Relaxed structures: BaCoRhGe2

In BaCoRhGe2, every Co atom was replaced by Ni or Pd. Each began in the structure of BaCoRhGe2, and the atoms and the lattice relaxed within its symmetry.

BaCoRhGe2 (I-4m2), relaxed in PBEsol (our DFT code):
{"group": "I-4m2", "cell": {"a": 4.072, "c": 11.879}, "sites": [["Ba", "2a", 0, 0, 0], ["Co", "2d", 0, 0.5, 0.75], ["Ge", "4e", 0, 0, 0.3529], ["Rh", "2c", 0, 0.5, 0.25]]}

BaCoRhGe2 (I-4m2), relaxed in vdW-DF3-opt1 (Quantum ESPRESSO):
{"group": "I-4m2", "cell": {"a": 4.078, "c": 11.956}, "sites": [["Ba", "2a", 0, 0, 0], ["Co", "2d", 0, 0.5, 0.75], ["Ge", "4e", 0, 0, 0.3526], ["Rh", "2c", 0, 0.5, 0.25]]}

BaCoRhGe2 (I-4m2), relaxed in optB86b-vdW (VASP):
{"group": "I-4m2", "cell": {"a": 4.098, "c": 11.97}, "sites": [["Ba", "2a", 0, 0, 0], ["Co", "2d", 0, 0.5, 0.75], ["Ge", "4e", 0, 0, 0.3529], ["Rh", "2c", 0, 0.5, 0.25]]}

BaCoRhGe2 (I-4m2), relaxed in TPSS (VASP):
{"group": "I-4m2", "cell": {"a": 4.092, "c": 11.85}, "sites": [["Ba", "2a", 0, 0, 0], ["Co", "2d", 0, 0.5, 0.75], ["Ge", "4e", 0, 0, 0.3539], ["Rh", "2c", 0, 0.5, 0.25]]}

BaNiRhGe2 (I-4m2), relaxed in PBEsol (our DFT code):
{"group": "I-4m2", "cell": {"a": 3.981, "c": 12.676}, "sites": [["Ba", "2a", 0, 0, 0], ["Ge", "4e", 0, 0, 0.3543], ["Ni", "2d", 0, 0.5, 0.75], ["Rh", "2c", 0, 0.5, 0.25]]}

BaNiRhGe2 (I-4m2), relaxed in vdW-DF3-opt1 (Quantum ESPRESSO):
{"group": "I-4m2", "cell": {"a": 3.992, "c": 12.724}, "sites": [["Ba", "2a", 0, 0, 0], ["Ge", "4e", 0, 0, 0.3542], ["Ni", "2d", 0, 0.5, 0.75], ["Rh", "2c", 0, 0.5, 0.25]]}

BaNiRhGe2 (I-4m2), relaxed in optB86b-vdW (VASP):
{"group": "I-4m2", "cell": {"a": 4.029, "c": 12.64}, "sites": [["Ba", "2a", 0, 0, 0], ["Ge", "4e", 0, 0, 0.3541], ["Ni", "2d", 0, 0.5, 0.75], ["Rh", "2c", 0, 0.5, 0.25]]}

BaNiRhGe2 (I-4m2), relaxed in TPSS (VASP):
{"group": "I-4m2", "cell": {"a": 3.981, "c": 12.786}, "sites": [["Ba", "2a", 0, 0, 0], ["Ge", "4e", 0, 0, 0.3552], ["Ni", "2d", 0, 0.5, 0.75], ["Rh", "2c", 0, 0.5, 0.25]]}

BaPdRhGe2 (I-4m2), relaxed in vdW-DF3-opt1 (Quantum ESPRESSO):
{"group": "I-4m2", "cell": {"a": 4.133, "c": 12.445}, "sites": [["Ba", "2a", 0, 0, 0], ["Ge", "4e", 0, 0, 0.3583], ["Pd", "2d", 0, 0.5, 0.75], ["Rh", "2c", 0, 0.5, 0.25]]}

BaPdRhGe2 (I-4m2), relaxed in optB86b-vdW (VASP) (doubtful: it relaxed to a cell whose proportions differ from the given one's by over 8%):
{"group": "I-4m2", "cell": {"a": 4.233, "c": 11.928}, "sites": [["Ba", "2a", 0, 0, 0], ["Ge", "4e", 0, 0, 0.3581], ["Pd", "2d", 0, 0.5, 0.75], ["Rh", "2c", 0, 0.5, 0.25]]}

BaPdRhGe2 (I-4m2), relaxed in TPSS (VASP):
{"group": "I-4m2", "cell": {"a": 4.118, "c": 12.511}, "sites": [["Ba", "2a", 0, 0, 0], ["Ge", "4e", 0, 0, 0.3597], ["Pd", "2d", 0, 0.5, 0.75], ["Rh", "2c", 0, 0.5, 0.25]]}

BaPdRhGe2 (I-4m2), held on the lattice of BaCoRhGe2, relaxed in r2SCAN (our DFT code):
{"group": "I-4m2", "cell": {"a": 4.088, "c": 12.312}, "sites": [["Ba", "2a", 0, 0, 0], ["Ge", "4e", 0, 0, 0.3591], ["Pd", "2d", 0, 0.5, 0.75], ["Rh", "2c", 0, 0.5, 0.25]]}

BaPdRhGe2 (I-4m2), held on the lattice of BaCoRhGe2, relaxed in PBEsol (our DFT code):
{"group": "I-4m2", "cell": {"a": 4.072, "c": 11.879}, "sites": [["Ba", "2a", 0, 0, 0], ["Ge", "4e", 0, 0, 0.3642], ["Pd", "2d", 0, 0.5, 0.75], ["Rh", "2c", 0, 0.5, 0.25]]}

BaPdRhGe2 (I-4m2), held on the lattice of BaCoRhGe2, relaxed in vdW-DF3-opt1 (Quantum ESPRESSO):
{"group": "I-4m2", "cell": {"a": 4.078, "c": 11.956}, "sites": [["Ba", "2a", 0, 0, 0], ["Ge", "4e", 0, 0, 0.364], ["Pd", "2d", 0, 0.5, 0.75], ["Rh", "2c", 0, 0.5, 0.25]]}

BaPdRhGe2 (I-4m2), held on the lattice of BaCoRhGe2, relaxed in optB86b-vdW (VASP):
{"group": "I-4m2", "cell": {"a": 4.098, "c": 11.971}, "sites": [["Ba", "2a", 0, 0, 0], ["Ge", "4e", 0, 0, 0.3639], ["Pd", "2d", 0, 0.5, 0.75], ["Rh", "2c", 0, 0.5, 0.25]]}

BaPdRhGe2 (I-4m2), held on the lattice of BaCoRhGe2, relaxed in TPSS (VASP):
{"group": "I-4m2", "cell": {"a": 4.092, "c": 11.851}, "sites": [["Ba", "2a", 0, 0, 0], ["Ge", "4e", 0, 0, 0.3656], ["Pd", "2d", 0, 0.5, 0.75], ["Rh", "2c", 0, 0.5, 0.25]]}
